Relaxed structures: Ca3Mg2Al

One point defect at a time was put into Ca3Mg2Al: Al vacancy; Ca vacancy (next to 3 Al, 6 Ca and 5 Mg). The perfect cell has 36 atoms. Its lattice was held, and the atoms relaxed.

Ca3Mg2Al (Cmmm), relaxed in r2SCAN:
{"group": "Cmmm", "cell": {"a": 5.417, "b": 16.296, "c": 7.926}, "sites": [["Al", "4j", 0, 0.1578, 0.5], ["Ca", "4k", 0, 0, 0.2585], ["Ca", "8n", 0, 0.3284, 0.2682], ["Mg", "2b", 0, 0.5, 0], ["Mg", "2c", 0, 0.5, 0.5], ["Mg", "4i", 0, 0.1657, 0]]}

Ca3Mg2Al (started in Cmmm), relaxed in PBEsol:
{"group": "C2/m", "cell": {"a": 5.351, "b": 16.083, "c": 7.853, "beta": 90.0}, "sites": [["Al", "4h", 0, 0.1592, 0.5], ["Ca", "4i", 0.0001, 0, 0.7411], ["Ca", "8j", 0.0001, 0.3285, 0.7321], ["Mg", "2b", 0, 0.5, 0], ["Mg", "2d", 0, 0.5, 0.5], ["Mg", "4g", 0, 0.1657, 0]]}

Ca3Mg2Al (Cmmm), relaxed in r2SCAN+D3(BJ)-ATM:
{"group": "Cmmm", "cell": {"a": 5.391, "b": 16.215, "c": 7.851}, "sites": [["Al", "4j", 0, 0.1581, 0.5], ["Ca", "4k", 0, 0, 0.2583], ["Ca", "8n", 0, 0.3285, 0.2675], ["Mg", "2b", 0, 0.5, 0], ["Mg", "2c", 0, 0.5, 0.5], ["Mg", "4i", 0, 0.1656, 0]]}

A neutral Al vacancy in Ca3Mg2Al (Cmmm), 36-atom cell, relaxed in r2SCAN:
35
Lattice="-5.4174 0 7.9261 8.1261 -8.1479 0 8.1261 8.1479 0" pbc="T T T"
Mg 5.417 -2.737 0
Mg 10.823 -2.69 0.002
Mg 8.144 -0.003 0.042
Mg 13.543 0.039 0
Mg 5.417 2.71 0
Mg 8.103 -5.446 0.058
Ca 0.025 -0.001 2.018
Ca 5.38 0.006 2.011
Ca 5.413 -5.356 2.136
Ca 2.708 -2.769 2.107
Ca 8.131 -2.799 2.105
Ca 10.843 0.004 2.074
Ca 2.718 2.794 2.107
Ca 8.108 2.795 2.105
Ca 5.409 5.35 2.093
Mg 7.999 -0.088 3.946
Al 0.009 2.577 3.937
Al 10.835 -2.597 3.963
Al -0.035 -2.549 3.958
Al 5.453 -2.549 3.968
Mg -2.581 -0.088 3.981
Mg 2.709 0.016 3.963
Al 5.409 2.577 3.989
Ca 5.435 -5.353 5.821
Ca 2.71 -2.769 5.819
Ca 8.134 -2.797 5.833
Ca 2.699 2.794 5.819
Ca 8.13 2.792 5.79
Ca 5.413 5.349 5.821
Ca 0.037 0.006 5.915
Ca 5.393 -0.001 5.908
Ca 10.827 0.004 5.852
Mg -2.726 -0.003 7.884
Mg 5.441 2.702 7.869
Mg 2.72 5.458 7.925

A neutral Al vacancy in Ca3Mg2Al (Cmmm), 36-atom cell, relaxed in PBEsol:
35
Lattice="-5.3506 0 7.853 8.0259 -8.0417 0 8.0259 8.0417 0" pbc="T T T"
Mg 5.351 -2.699 0
Mg 8.043 -0.006 0.037
Mg 13.377 0.04 0
Mg 5.351 2.673 0
Mg 8.04 5.388 0.004
Mg 8.001 -5.374 0.063
Ca 0.022 0.002 2.006
Ca 5.318 0.008 1.998
Ca 5.341 -5.286 2.123
Ca 8.032 -2.759 2.085
Ca 2.675 -2.741 2.098
Ca 10.708 0.005 2.058
Ca 2.684 2.757 2.088
Ca 8.013 2.756 2.09
Ca 5.34 5.282 2.071
Al 10.701 -2.58 3.927
Al -0.048 -2.527 3.919
Al 5.399 -2.527 3.934
Mg -2.558 -0.087 3.941
Mg 7.908 -0.087 3.912
Mg 2.675 0.015 3.927
Al 0.006 2.569 3.901
Al 5.345 2.569 3.952
Ca 8.036 2.755 5.731
Ca 5.363 -5.286 5.763
Ca 8.037 -2.76 5.782
Ca 2.676 -2.741 5.755
Ca 5.328 0.002 5.847
Ca 10.695 0.005 5.795
Ca 2.666 2.757 5.765
Ca 5.344 5.282 5.768
Ca 0.033 0.008 5.855
Mg 5.337 -2.654 7.849
Mg -2.693 -0.006 7.816
Mg 5.375 2.667 7.79

A neutral Al vacancy in Ca3Mg2Al (Cmmm), 36-atom cell, relaxed in r2SCAN+D3(BJ)-ATM:
35
Lattice="-5.3907 0 7.8505 8.086 -8.1073 0 8.086 8.1073 0" pbc="T T T"
Mg 5.391 -2.72 0
Mg 10.771 -2.673 0.004
Mg 8.103 -0.005 0.04
Mg 13.477 0.035 0
Mg 5.391 2.696 0
Mg 8.062 -5.42 0.068
Ca 0.026 -0.002 1.997
Ca 5.353 0.009 1.99
Ca 5.377 -5.331 2.116
Ca 2.693 -2.763 2.087
Ca 8.092 -2.783 2.081
Ca 10.789 0.013 2.058
Ca 2.707 2.779 2.085
Ca 8.075 2.78 2.083
Ca 5.383 5.323 2.07
Al 10.781 -2.585 3.925
Al -0.037 -2.538 3.922
Al 5.427 -2.538 3.929
Mg -2.567 -0.088 3.941
Mg 7.958 -0.088 3.909
Mg 2.695 0.013 3.925
Al 0.005 2.568 3.895
Al 5.386 2.568 3.955
Ca 8.1 2.777 5.735
Ca 5.402 -5.327 5.768
Ca 2.697 -2.763 5.763
Ca 8.094 -2.784 5.78
Ca 10.774 0.013 5.793
Ca 2.684 2.779 5.766
Ca 5.385 5.324 5.769
Ca 0.037 0.009 5.86
Ca 5.365 -0.002 5.853
Mg -2.712 -0.005 7.811
Mg 5.415 2.687 7.783
Mg 2.705 5.435 7.846

A neutral Ca vacancy (next to 3 Al, 6 Ca and 5 Mg) in Ca3Mg2Al (Cmmm), 36-atom cell, relaxed in r2SCAN:
35
Lattice="-5.4174 0 7.9261 8.1261 -8.1479 0 8.1261 8.1479 0" pbc="T T T"
Mg 10.9 2.687 0.009
Mg 8.375 -5.588 0.074
Mg 8.388 0.074 0.184
Mg 10.799 -2.674 0.272
Mg 4.474 -2.671 0.679
Mg 9.39 5.459 0.786
Ca 5.541 -5.438 2.002
Ca 5.549 0.134 1.982
Ca 8.025 2.781 2.044
Ca 5.561 5.362 1.998
Ca 7.992 -2.82 2.125
Ca -0.155 0.031 2.065
Ca 10.894 0.211 2.318
Ca 2.709 2.596 2.374
Al 2.747 -4.221 3.146
Mg 2.725 -1.046 3.174
Al 0.362 -2.679 3.724
Al 5.074 -2.647 3.681
Al 10.844 -2.63 3.769
Mg 8.061 -0.003 4.045
Al 5.505 2.627 4.036
Al -0.119 2.569 4.088
Mg -2.629 -0.011 4.174
Ca 5.134 -5.269 5.598
Ca 5.599 5.304 5.627
Ca 7.888 -2.813 5.741
Ca 5.162 -0.032 5.688
Ca 0.249 -0.106 5.84
Ca 8.299 2.847 5.808
Ca 2.67 2.956 5.964
Ca 2.63 -2.718 6.092
Ca 10.778 -0.425 6.151
Mg -2.64 0.095 7.844
Mg 7.803 0.07 7.805
Mg -0.392 2.629 7.751

A neutral Ca vacancy (next to 3 Al, 6 Ca and 5 Mg) in Ca3Mg2Al (Cmmm), 36-atom cell, relaxed in PBEsol:
35
Lattice="-5.3506 0 7.853 8.0259 -8.0417 0 8.0259 8.0417 0" pbc="T T T"
Mg 8.221 -5.49 0.083
Mg 10.665 -2.64 0.241
Mg 8.234 0.071 0.155
Mg 4.53 -2.639 0.594
Mg 9.285 5.382 0.774
Ca 5.449 -5.373 2.005
Ca -0.143 0.03 2.029
Ca 5.469 0.129 1.982
Ca 7.927 2.733 2.018
Ca 5.484 5.293 1.979
Ca 7.9 -2.771 2.111
Ca 10.732 0.195 2.27
Ca 2.675 2.574 2.322
Al 2.688 -4.252 3.205
Mg 2.684 -0.992 3.203
Al 0.31 -2.653 3.706
Al 5.037 -2.63 3.676
Al 10.715 -2.602 3.749
Mg 7.96 -0.005 4.014
Al -0.107 2.568 4.024
Al 5.429 2.616 3.984
Mg -2.613 -0.023 4.093
Ca 5.09 -5.215 5.583
Ca 5.107 -0.03 5.649
Ca 5.513 5.248 5.582
Ca 7.822 -2.772 5.702
Ca 8.189 2.808 5.742
Ca 0.22 -0.089 5.771
Ca 2.647 2.907 5.887
Ca 2.578 -2.684 6.055
Ca 10.658 -0.385 6.074
Mg 7.728 0.071 7.739
Mg -0.336 2.594 7.698
Mg -2.598 0.085 7.78
Mg 5.42 2.65 7.846

A neutral Ca vacancy (next to 3 Al, 6 Ca and 5 Mg) in Ca3Mg2Al (Cmmm), 36-atom cell, relaxed in r2SCAN+D3(BJ)-ATM:
35
Lattice="-5.3907 0 7.8505 8.086 -8.1073 0 8.086 8.1073 0" pbc="T T T"
Mg 8.323 -5.564 0.08
Mg 8.348 0.07 0.193
Mg 10.745 -2.65 0.281
Mg 4.465 -2.66 0.659
Mg 9.343 5.429 0.77
Ca 5.513 -5.411 1.981
Ca -0.156 0.025 2.041
Ca 5.519 0.13 1.959
Ca 7.977 2.767 2.012
Ca 5.54 5.339 1.966
Ca 7.946 -2.808 2.103
Ca 10.844 0.229 2.305
Ca 2.697 2.581 2.342
Al 2.728 -4.217 3.129
Mg 2.71 -1.037 3.149
Al 0.354 -2.669 3.691
Al 5.051 -2.636 3.653
Al 10.792 -2.616 3.719
Mg 8.018 -0.001 4.004
Al 5.476 2.613 3.999
Mg -2.61 -0.001 4.143
Al -0.12 2.554 4.052
Ca 5.104 -5.236 5.557
Ca 5.132 -0.037 5.639
Ca 5.57 5.282 5.566
Ca 7.859 -2.796 5.695
Ca 0.257 -0.112 5.791
Ca 8.267 2.835 5.751
Ca 2.658 2.941 5.905
Ca 2.608 -2.706 6.051
Ca 10.723 -0.421 6.09
Mg 7.765 0.073 7.727
Mg -0.381 2.612 7.67
Mg -2.626 0.092 7.761
Mg 5.457 2.673 7.847
